Crystal record: C6H21AlN3P (Cc)

This crystal was derived from C6H21BN3P (Cc) by replacing B by Al.

How was it computed?
We optimised the atoms and lattice with plane-wave rVV10 in our DFT code, keeping the symmetry. For comparison we relaxed it with the hybrid HSE06+D3(BJ) (VASP).

Computing times, on virtual CPUs of a shared AMD EPYC server
Method | k-points | One run
rVV10 (our DFT code) | 3×3×3 | 94 s on 1 CPU
HISS (our DFT code) | 2×2×2 | 54 s on 2 CPUs
HSE06+D3(BJ) (VASP) | 2×2×2 | not given
One run is the wall time to compute the 64-atom cell from scratch, at fixed geometry with those k-points, plus any analysis of its bands, orbitals and charges, which differs between methods. Semilocal runs correct the energies, forces and stresses of HSE06+D3(BJ) (VASP) for a coarse k-mesh, and a single run's time leaves them out.

The formation energy's elemental references include diamond-cubic C and orthorhombic P. HSE06+D3(BJ) (VASP): In tests on layered crystals, this functional made a layer's own lattice about 1% too small, and put the layers about 3% too close. The HSE06+D3(BJ) k-mesh is coarse, which can put its gap about 0.05 eV off.

Where are the atoms?
The crystal is monoclinic (Cc). Its primitive cell in POSCAR format:
C6H21AlN3P
1.0
6.4576 -5.5901 -0.1836
6.4576 5.5901 -0.1836
-1.0239 0 7.9971
H Al C N P
42 2 12 6 2
Direct
0.2983 0.7607 0.2744
0.7607 0.2983 0.7744
0.1706 0.0698 0.2595
0.0698 0.1706 0.7595
0.4894 0.9945 0.3251
0.9945 0.4894 0.8251
0.5625 0.4979 0.8349
0.4979 0.5625 0.3349
0.4933 0.5564 0.0363
0.5564 0.4933 0.5363
0.3572 0.5706 0.8511
0.5706 0.3572 0.3511
0.7069 0.8816 0.9414
0.8816 0.7069 0.4414
0.76 0.6724 0.8964
0.6724 0.76 0.3964
0.6987 0.7507 0.0967
0.7507 0.6987 0.5967
0.0615 0.8805 0.0186
0.8805 0.0615 0.5186
0.0049 0.7396 0.8491
0.7396 0.0049 0.3491
0.9697 0.949 0.8258
0.949 0.9697 0.3258
0.1518 0.9138 0.575
0.9138 0.1518 0.075
0.1385 0.7097 0.593
0.7097 0.1385 0.093
0.3283 0.7748 0.6022
0.7748 0.3283 0.1022
0.288 0.2745 0.8964
0.2745 0.288 0.3964
0.3616 0.2064 0.095
0.2064 0.3616 0.595
0.491 0.2843 0.9777
0.2843 0.491 0.4777
0.5331 0.9343 0.6661
0.9343 0.5331 0.1661
0.5898 0.1275 0.7266
0.1275 0.5898 0.2266
0.3931 0.1066 0.6319
0.1066 0.3931 0.1319
0.3233 0.9376 0.2419
0.9376 0.3233 0.7419
0.479 0.5843 0.9042
0.5843 0.479 0.4042
0.6784 0.7647 0.9607
0.7647 0.6784 0.4607
0.0527 0.8534 0.8817
0.8534 0.0527 0.3817
0.2073 0.8086 0.6379
0.8086 0.2073 0.1379
0.3923 0.2133 0.9678
0.2133 0.3923 0.4678
0.4918 0.0553 0.7183
0.0553 0.4918 0.2183
0.5141 0.746 0.8905
0.746 0.5141 0.3905
0.2095 0.8403 0.8208
0.8403 0.2095 0.3208
0.4426 0.0538 0.887
0.0538 0.4426 0.387
0.3676 0.898 0.9439
0.898 0.3676 0.4439

What does the calculation predict?
Property | rVV10 | HSE06+D3(BJ)
Band gap (eV) | 4.28 | 5.85
Formation energy (eV/atom) | −0.145 | −0.149
Volume per atom (Å³) | 8.99 | 8.90
Highest TO phonon at Γ (cm⁻¹) | 3056 | n/a

In rVV10 the gap is direct; the valence edge is mainly N p. OptPBE-vdW in the program VASP has no result, as its relaxation didn't settle in 14 steps. r2SCAN+D3(BJ) in the program VASP has no result, as its relaxation didn't settle in 14 steps.

What is known of its stability?
At 0 K, rVV10 finds no imaginary vibration at the zone centre, though the machine-learned potential PET-OMAD-S+D3(BJ) finds it unstable, with imaginary vibration at the zone centre (down to 28i cm⁻¹).